Relaxed structures: Pb4CdTe5

In Pb4CdTe5, a fraction x of the Te atoms was replaced by Se. Every composition used one cell of 10 atoms with 5 of these sites, and the atoms and the lattice relaxed.

Pb4CdTe5 (I4/m), relaxed in BEEF-vdW (VASP):
{"group": "I4/m", "cell": {"a": 10.338, "c": 6.589}, "sites": [["Cd", "2b", 0, 0, 0.5], ["Pb", "8h", 0.0974, 0.2988, 0], ["Te", "2a", 0, 0, 0], ["Te", "8h", 0.0962, 0.2861, 0.5]]}

Pb4CdTe3Se2 (C2/m), unstable to distortion according to a learned potential, relaxed in PBEsol (our DFT code):
{"group": "C2/m", "cell": {"a": 13.829, "b": 6.249, "c": 9.767, "beta": 134.31}, "sites": [["Cd", "2b", 0, 0.5, 0], ["Pb", "4i", 0.0892, 0, 0.7763], ["Pb", "4i", 0.2028, 0.5, 0.5945], ["Se", "4i", 0.213, 0, 0.6153], ["Te", "2a", 0, 0, 0], ["Te", "4i", 0.1004, 0.5, 0.8172]]}

Pb4CdTe3Se2 (C2/m), unstable to distortion according to a learned potential, relaxed in BEEF-vdW (VASP):
{"group": "C2/m", "cell": {"a": 14.217, "b": 6.446, "c": 10.054, "beta": 133.92}, "sites": [["Cd", "2b", 0, 0.5, 0], ["Pb", "4i", 0.0906, 0, 0.7791], ["Pb", "4i", 0.2044, 0.5, 0.5931], ["Se", "4i", 0.205, 0, 0.6031], ["Te", "2a", 0, 0, 0], ["Te", "4i", 0.0969, 0.5, 0.8163]]}

Pb4CdTe3Se2 (C2/m), unstable to distortion according to a learned potential, relaxed in HSE06 (our DFT code):
{"group": "C2/m", "cell": {"a": 13.968, "b": 6.336, "c": 9.871, "beta": 134.02}, "sites": [["Cd", "2b", 0, 0.5, 0], ["Pb", "4i", 0.0922, 0, 0.781], ["Pb", "4i", 0.2048, 0.5, 0.5932], ["Se", "4i", 0.2069, 0, 0.6055], ["Te", "2a", 0, 0, 0], ["Te", "4i", 0.0976, 0.5, 0.8174]]}

Pb4CdTe3Se2 (C2/m), unstable to distortion according to a learned potential, relaxed in LDA (CP2K):
{"group": "C2/m", "cell": {"a": 13.666, "b": 6.159, "c": 9.655, "beta": 134.37}, "sites": [["Cd", "2b", 0, 0.5, 0], ["Pb", "4i", 0.0894, 0, 0.7765], ["Pb", "4i", 0.2028, 0.5, 0.5937], ["Se", "4i", 0.2107, 0, 0.6132], ["Te", "2a", 0, 0, 0], ["Te", "4i", 0.1004, 0.5, 0.8137]]}

Pb4CdTe2Se3 (Cm), relaxed in r2SCAN (our DFT code):
{"group": "Cm", "cell": {"a": 13.819, "b": 6.237, "c": 9.852, "beta": 133.15}, "sites": [["Cd", "2a", 0.0307, 0.5, 0.0532], ["Pb", "2a", 0.1238, 0, 0.8174], ["Pb", "2a", 0.1986, 0.5, 0.5899], ["Pb", "2a", 0.297, 0, 0.4043], ["Pb", "2a", 0.4072, 0.5, 0.2147], ["Se", "2a", 0.1851, 0, 0.572], ["Se", "2a", 0.2889, 0.5, 0.3895], ["Se", "2a", 0.3996, 0, 0.1748], ["Te", "2a", 0.0806, 0.5, 0.8027], ["Te", "2a", 0.4886, 0.5, 0.9816]]}

Pb4CdTe2Se3 (Cm), relaxed in BEEF-vdW (VASP):
{"group": "Cm", "cell": {"a": 14.047, "b": 6.333, "c": 10.015, "beta": 133.01}, "sites": [["Cd", "2a", 0.0315, 0.5, 0.0543], ["Pb", "2a", 0.1253, 0, 0.8194], ["Pb", "2a", 0.1997, 0.5, 0.5916], ["Pb", "2a", 0.2975, 0, 0.4046], ["Pb", "2a", 0.4079, 0.5, 0.2157], ["Se", "2a", 0.1829, 0, 0.5695], ["Se", "2a", 0.289, 0.5, 0.3889], ["Se", "2a", 0.3991, 0, 0.1762], ["Te", "2a", 0.079, 0.5, 0.7998], ["Te", "2a", 0.4879, 0.5, 0.98]]}

Pb4CdTe2Se3 (Cm), relaxed in LDA (CP2K):
{"group": "Cm", "cell": {"a": 13.473, "b": 6.064, "c": 9.604, "beta": 133.85}, "sites": [["Cd", "2a", 0.0208, 0.5, 0.0409], ["Pb", "2a", 0.1164, 0, 0.8084], ["Pb", "2a", 0.1946, 0.5, 0.5858], ["Pb", "2a", 0.2976, 0, 0.3999], ["Pb", "2a", 0.4101, 0.5, 0.2213], ["Se", "2a", 0.1962, 0, 0.5882], ["Se", "2a", 0.2914, 0.5, 0.3893], ["Se", "2a", 0.3975, 0, 0.1807], ["Te", "2a", 0.0867, 0.5, 0.8034], ["Te", "2a", 0.4887, 0.5, 0.9823]]}

Pb4CdTeSe4 (I4/m), relaxed in PBEsol (our DFT code):
{"group": "I4/m", "cell": {"a": 9.633, "c": 6.073}, "sites": [["Cd", "2b", 0, 0, 0.5], ["Pb", "8h", 0.1039, 0.3089, 0], ["Se", "8h", 0.1003, 0.2827, 0.5], ["Te", "2a", 0, 0, 0]]}

Pb4CdTeSe4 (I4/m), relaxed in BEEF-vdW (VASP):
{"group": "I4/m", "cell": {"a": 9.922, "c": 6.251}, "sites": [["Cd", "2b", 0, 0, 0.5], ["Pb", "8h", 0.107, 0.3074, 0], ["Se", "8h", 0.1003, 0.2839, 0.5], ["Te", "2a", 0, 0, 0]]}

Pb4CdTeSe4 (I4/m), relaxed in HSE06 (our DFT code):
{"group": "I4/m", "cell": {"a": 9.748, "c": 6.152}, "sites": [["Cd", "2b", 0, 0, 0.5], ["Pb", "8h", 0.1084, 0.3068, 0], ["Se", "8h", 0.1007, 0.2818, 0.5], ["Te", "2a", 0, 0, 0]]}

Pb4CdTeSe4 (I4/m), relaxed in LDA (CP2K):
{"group": "I4/m", "cell": {"a": 9.506, "c": 5.984}, "sites": [["Cd", "2b", 0, 0, 0.5], ["Pb", "8h", 0.1043, 0.309, 0], ["Se", "8h", 0.1004, 0.2858, 0.5], ["Te", "2a", 0, 0, 0]]}

Pb4CdSe5 (I4/m), relaxed in r2SCAN (our DFT code):
{"group": "I4/m", "cell": {"a": 9.598, "c": 6.132}, "sites": [["Cd", "2b", 0, 0, 0.5], ["Pb", "8h", 0.1008, 0.297, 0], ["Se", "2a", 0, 0, 0], ["Se", "8h", 0.0966, 0.2809, 0.5]]}

Pb4CdSe5 (I4/m), relaxed in BEEF-vdW (VASP):
{"group": "I4/m", "cell": {"a": 9.758, "c": 6.233}, "sites": [["Cd", "2b", 0, 0, 0.5], ["Pb", "8h", 0.1007, 0.297, 0], ["Se", "2a", 0, 0, 0], ["Se", "8h", 0.0964, 0.2823, 0.5]]}

Pb4CdSe5 (I4/m), relaxed in LDA (CP2K):
{"group": "I4/m", "cell": {"a": 9.359, "c": 5.961}, "sites": [["Cd", "2b", 0, 0, 0.5], ["Pb", "8h", 0.0992, 0.2982, 0], ["Se", "2a", 0, 0, 0], ["Se", "8h", 0.096, 0.2845, 0.5]]}
